Relaxed structures: InSn3Te4

One point defect at a time was put into InSn3Te4: In vacancy; Te vacancy (next to 6 Sn). The perfect cell has 32 atoms. Its lattice was held, and the atoms relaxed.

InSn3Te4 (P4/mmm), relaxed in PBEsol:
{"group": "P4/mmm", "cell": {"a": 4.413, "c": 12.591}, "sites": [["In", "1a", 0, 0, 0], ["Sn", "1b", 0, 0, 0.5], ["Sn", "2h", 0.5, 0.5, 0.2501], ["Te", "1c", 0.5, 0.5, 0], ["Te", "1d", 0.5, 0.5, 0.5], ["Te", "2g", 0, 0, 0.2498]]}

A neutral In vacancy in InSn3Te4 (P4/mmm), 32-atom cell, relaxed in PBEsol:
{"group": "I4/mmm", "cell": {"a": 8.825, "c": 25.182}, "sites": [["In", "2b", 0, 0, 0.5], ["In", "4c", 0, 0.5, 0], ["Sn", "4d", 0, 0.5, 0.25], ["Sn", "4e", 0, 0, 0.2454], ["Sn", "16m", 0.2497, 0.2497, 0.1241], ["Te", "4e", 0, 0, 0.1235], ["Te", "4e", 0, 0, 0.3757], ["Te", "8f", 0.25, 0.25, 0.25], ["Te", "8g", 0, 0.5, 0.1248], ["Te", "8h", 0.2397, 0.2397, 0.5]]}

A neutral In vacancy in InSn3Te4 (P4/mmm), 32-atom cell, relaxed in r2SCAN:
{"group": "I4/mmm", "cell": {"a": 8.937, "c": 25.509}, "sites": [["In", "2b", 0, 0, 0.5], ["In", "4c", 0, 0.5, 0], ["Sn", "4d", 0, 0.5, 0.25], ["Sn", "4e", 0, 0, 0.2447], ["Sn", "16m", 0.25, 0.25, 0.376], ["Te", "4e", 0, 0, 0.1246], ["Te", "4e", 0, 0, 0.377], ["Te", "8f", 0.25, 0.25, 0.25], ["Te", "8g", 0, 0.5, 0.1246], ["Te", "8h", 0.2383, 0.2383, 0.5]]}

A neutral Te vacancy (next to 6 Sn) in InSn3Te4 (P4/mmm), 32-atom cell, relaxed in PBEsol:
31
Lattice="0 8.8254 0 -8.8254 0 0 4.4127 4.4127 12.591" pbc="T T T"
Te -2.222 2.192 0.012
In -0.024 4.4 0.001
Te -6.634 6.605 0.01
In -4.437 8.812 0.021
In -0.006 8.812 0.038
Te -6.636 2.192 0.112
Te -4.429 4.401 3.145
Te -0.02 4.398 3.149
Sn -6.636 6.581 3.148
Sn -6.634 2.153 3.241
Sn -2.223 2.17 3.165
Sn -2.224 6.583 3.153
Te -4.423 8.799 3.182
Te -0.025 8.803 3.21
Sn -4.295 4.464 6.307
Sn -0.154 4.462 6.307
Te 2.163 6.624 6.307
Te -2.24 6.663 6.307
Sn -4.802 9.077 6.307
Sn 0.52 9.217 6.307
Te -2.226 10.99 6.307
Te -4.423 8.799 9.432
Te -0.025 8.803 9.403
Sn -2.223 10.996 9.448
Sn 2.192 10.978 9.372
Te -4.429 4.401 9.468
Te -0.02 4.399 9.464
Sn -2.224 6.583 9.461
Sn 2.189 6.581 9.465
Te 2.189 11.018 12.502
In -0.006 8.812 12.575
